Relaxed structures: PbS2

Films of PbS2 were cut with (001), (010) or (100) faces. Each has the bulk's composition, and bare surfaces. The in-plane lattice was held at the bulk's, and all atoms relaxed.

The (001) surface of PbS2 (Pnnm), 10.9 Å film, relaxed in HSE06:
15
Lattice="5.4169 0 0 0 7.0228 0 0 0 21.7333" pbc="T T F"
Pb 0 0 6.525
S 0.772 2.824 6.599
S 4.645 4.199 6.599
S 3.533 0.632 8.493
S 1.883 6.391 8.493
Pb 2.708 3.511 8.558
Pb 0 0 10.867
S 0.782 2.835 10.867
S 4.635 4.188 10.867
S 3.533 0.632 13.24
Pb 2.708 3.511 13.175
S 1.883 6.391 13.24
S 0.772 2.824 15.134
S 4.645 4.199 15.134
Pb 0 0 15.209

The (001) surface of PbS2 (Pnnm), 10.9 Å film, relaxed in PBEsol:
15
Lattice="5.38 0 0 0 6.9756 0 0 0 21.7333" pbc="T T F"
Pb 0 0 6.628
S 0.768 2.796 6.684
S 4.612 4.18 6.684
S 3.511 0.655 8.573
Pb 2.69 3.488 8.627
S 1.869 6.321 8.573
Pb 0 0 10.867
S 0.785 2.813 10.867
S 4.595 4.163 10.867
Pb 2.69 3.488 13.106
S 3.511 0.655 13.16
S 1.869 6.321 13.16
S 0.768 2.796 15.049
S 4.612 4.18 15.049
Pb 0 0 15.106

The (001) surface of PbS2 (Pnnm), 10.9 Å film, relaxed in r2SCAN:
15
Lattice="5.4192 0 0 0 7.0489 0 0 0 21.7333" pbc="T T F"
Pb 0 0 6.56
S 0.768 2.829 6.644
S 4.652 4.22 6.644
S 3.533 0.648 8.521
S 1.886 6.401 8.521
Pb 2.71 3.524 8.594
Pb 0 0 10.867
S 0.773 2.834 10.867
S 4.646 4.215 10.867
Pb 2.71 3.524 13.139
S 3.533 0.648 13.213
S 1.886 6.401 13.213
S 0.768 2.829 15.09
S 4.652 4.22 15.09
Pb 0 0 15.173

The (010) surface of PbS2 (Pnnm), 10.5 Å film, relaxed in HSE06:
9
Lattice="4.4696 0 0 0 5.4169 0 0 0 21.2989" pbc="T T F"
S 2.235 3.403 6.893
Pb 0 5.239 7.238
S 2.235 1.652 7.987
S 0 4.609 10.001
Pb 2.235 2.708 10.649
S 0 0.807 11.298
S 2.235 3.765 13.312
Pb 0 0.178 14.061
S 2.235 2.014 14.406

The (010) surface of PbS2 (Pnnm), 10.5 Å film, relaxed in PBEsol:
9
Lattice="4.3664 0 0 0 5.38 0 0 0 21.2989" pbc="T T F"
S 2.183 3.314 6.958
Pb 0 5.157 7.242
S 2.183 1.559 8.055
S 0 4.569 9.995
Pb 2.183 2.69 10.649
S 0 0.811 11.304
S 2.183 3.821 13.244
Pb 0 0.223 14.057
S 2.183 2.066 14.34

The (010) surface of PbS2 (Pnnm), 10.5 Å film, relaxed in r2SCAN:
9
Lattice="4.4206 0 0 0 5.4192 0 0 0 21.2989" pbc="T T F"
S 2.21 3.36 6.898
Pb 0 5.228 7.209
S 2.21 1.615 8.013
S 0 4.616 9.986
Pb 2.21 2.71 10.649
S 0 0.803 11.313
S 2.21 3.804 13.286
Pb 0 0.191 14.09
S 2.21 2.06 14.401

The (100) surface of PbS2 (Pnnm), 10.8 Å film, relaxed in HSE06:
12
Lattice="7.0228 0 0 0 4.4696 0 0 0 22.6708" pbc="T T F"
S 0.715 2.235 6.632
Pb 3.309 2.235 7.168
S 6.479 2.235 8.262
S 2.93 0 8.872
Pb 6.981 0 9.941
S 4.166 0 10.529
S 0.654 2.235 12.142
Pb 3.469 2.235 12.73
S 6.441 2.235 13.798
S 2.968 0 14.409
Pb 6.821 0 15.502
S 4.227 0 16.039

The (100) surface of PbS2 (Pnnm), 10.8 Å film, relaxed in PBEsol:
12
Lattice="6.9756 0 0 0 4.3664 0 0 0 22.6708" pbc="T T F"
S 0.696 2.183 6.715
Pb 3.32 2.183 7.191
S 6.339 2.183 8.289
S 2.925 0 8.93
Pb 6.967 0 9.974
S 4.167 0 10.602
S 0.679 2.183 12.069
Pb 3.479 2.183 12.697
S 6.413 2.183 13.741
S 2.851 0 14.382
Pb 6.808 0 15.48
S 4.184 0 15.956

The (100) surface of PbS2 (Pnnm), 10.8 Å film, relaxed in r2SCAN:
12
Lattice="7.0489 0 0 0 4.4206 0 0 0 22.6708" pbc="T T F"
S 0.708 2.21 6.647
Pb 3.326 2.21 7.144
S 6.457 2.21 8.252
S 2.957 0 8.884
Pb 7.021 0 9.946
S 4.203 0 10.547
S 0.678 2.21 12.124
Pb 3.496 2.21 12.725
S 6.481 2.21 13.787
S 2.933 0 14.419
Pb 6.851 0 15.527
S 4.232 0 16.023
